Crystal record: CsNaPtAs2 (Cmcm)

The starting structure is a calculated one, made by putting other elements into a structure from the Materials Project or the Crystallography Open Database and relaxing it with the learned potential PET-OMat.

Method
Our DFT code relaxed the cell in HSE06, with our DFT code's soft PAW datasets, plane waves to 420 eV, Gaussian smearing of 0.02 eV. A copy was also relaxed with r2SCAN (our DFT code) and the machine-learned potential PET-OMat-S+D3(BJ).

Computing times, on virtual CPUs of a shared AMD EPYC server
Method | k-points | One run
HSE06 (our DFT code) | 5×5×4 | 76 s on 4 CPUs
HSE06 (VASP) | 3×3×3 | not given
r2SCAN (our DFT code) | 5×5×4 | 71 s on 1 CPU
r2SCAN+D3(BJ) (our DFT code) | 5×5×4 | 2 min on 1 CPU
rMS-RPBEl (VASP) | 5×5×4 | not given
HISS (our DFT code) | 3×3×3 | 40 s on 2 CPUs
PET-OMat-S+D3(BJ) | n/a | under 1 s on 1 CPU
One run is the wall time to compute the 10-atom cell from scratch, at fixed geometry with those k-points, plus any analysis of its bands, orbitals and charges, which differs between methods. Semilocal runs correct the energies, forces and stresses of HSE06 (VASP) for a coarse k-mesh, and a single run's time leaves them out.

Spin-orbit coupling is left out of the properties listed below, though the crystal holds Pt.

Structure
The crystal is orthorhombic (Cmcm). Its primitive cell in extended XYZ format, in Å:
10
Lattice="3.4675 -6.3576 0 3.4675 6.3576 0 0 0 6.3358" pbc="T T T"
Na 3.468 3.812 1.584
Na 3.468 -3.812 4.752
As 1.206 1.513 1.584
As 5.729 -1.513 4.752
As 1.206 -1.513 4.752
As 5.729 1.513 1.584
Cs 3.468 -1.285 1.584
Cs 3.468 1.285 4.752
Pt 0 0 0
Pt 0 0 3.168

Stability
At 0 K, PBEsol in our DFT code finds no imaginary vibration at the zone centre.

Properties
Property | HSE06 | r2SCAN | PET-OMat-S+D3(BJ)
Band gap (eV) | 1.49 | 0.77 | n/a
Formation energy (eV/atom) | −0.605 | −0.615 | −0.421
Volume per atom (Å³) | 27.93 | 27.58 | 25.70
Bulk modulus (GPa) | n/a | n/a | 27
Harmonic-mean electron mass (m_e) | n/a | 0.972 | n/a
Harmonic-mean hole mass (m_e) | n/a | 0.55 | n/a

In HSE06 the gap is indirect; the conduction edge is mainly Pt p and Na s. Local-orbital AM05 in the program SIESTA disagrees on the harmonic-mean electron mass, giving 0.423 m_e. PBEsol in our DFT code disagrees on the band gap, giving 0.37 eV.